Computed properties of Sr2Ti2AsSbOF2 (I4mm)

The starting structure is a calculated one from the Open Quantum Materials Database.

Our DFT code relaxed the cell in r2SCAN, with our DFT code's soft PAW datasets, plane waves to 500 eV, Gaussian smearing of 0.1 eV. That geometry also served for the hybrid HSE06 (our DFT code). A copy was also relaxed with PBEsol (our DFT code).

Computing times, on virtual CPUs of a shared AMD EPYC server
Method | k-points | One run
r2SCAN (our DFT code) | 8×8×8 | 1.9 min on 1 CPU
r2SCAN (VASP) | 8×8×8 | not given
PBEsol (our DFT code) | 8×8×8 | 73 s on 1 CPU
r2SCAN (our DFT code, second run) | 8×8×8 | 61 s on 1 CPU
HSE06 (our DFT code) | 8×8×8 | 2 min on 12 CPUs
HISS+SOC (our DFT code) | 5×5×5 | 3.8 min on 12 CPUs
PBEsol+DMFT (w2dynamics) | 8×8×8 | not given
One run is the wall time to compute the 9-atom cell from scratch, at fixed geometry with those k-points, plus any analysis of its bands, orbitals and charges, which differs between methods. DMFT's k-points and times are for primitive cells, which can have fewer atoms, and one run covers its bands and all the iterations of its loop.

HSE06 tends to make a metal's bands too wide and its moments too large, so a GGA is often nearer to measurement. The density of states is a broadened average over interpolated bands, and can be 20% or more from the value at the Fermi level itself.

The crystal is tetragonal (I4mm). Its primitive cell in JSON:
{"lattice_angstrom": [[0.0, -4.0721, 0.0], [-4.0721, 0.0, 0.0], [2.0361, -2.0361, -10.1172]], "species": ["O", "F", "F", "Ti", "Ti", "As", "Sr", "Sr", "Sb"], "fractional": [[0.1599, 0.8401, 0.6803], [0.9278, 0.5722, 0.1444], [0.4278, 0.0722, 0.1444], [0.6646, 0.8354, 0.6708], [0.1646, 0.3354, 0.6708], [0.5775, 0.4225, 0.845], [0.9993, 0.0007, 0.0014], [0.3602, 0.6398, 0.2796], [0.7648, 0.2352, 0.4703]]}

At 0 K, PBEsol finds no imaginary vibration at the zone centre.

Property | Method and value
Formation energy (eV/atom) | r2SCAN gives −2.556, PBEsol gives −2.365
Volume per atom (Å³) | r2SCAN gives 18.64, PBEsol gives 18.15
Bulk modulus (GPa) | PBEsol gives 78
Density of states at E_F (states/eV per atom) | r2SCAN gives 0.41, HSE06 gives 0.26, PBEsol gives 0.42

It has no band gap in r2SCAN, and the states at the Fermi level are mainly Ti d. It has none in HSE06 either. Dynamical mean-field theory (PBEsol+DMFT in w2dynamics; U = 4.6 eV and J = 0.57 eV on Ti d; a static U of 2 eV on As p and 12 eV on F p and 8 eV on O p and 2 eV on Sb p) describes the paramagnet at 600 K. Such results depend on U and J, and some true Mott insulators stay metals. The paramagnet is a Fermi liquid. It has a mass enhancement of 1.4 and no large unscreened d moment.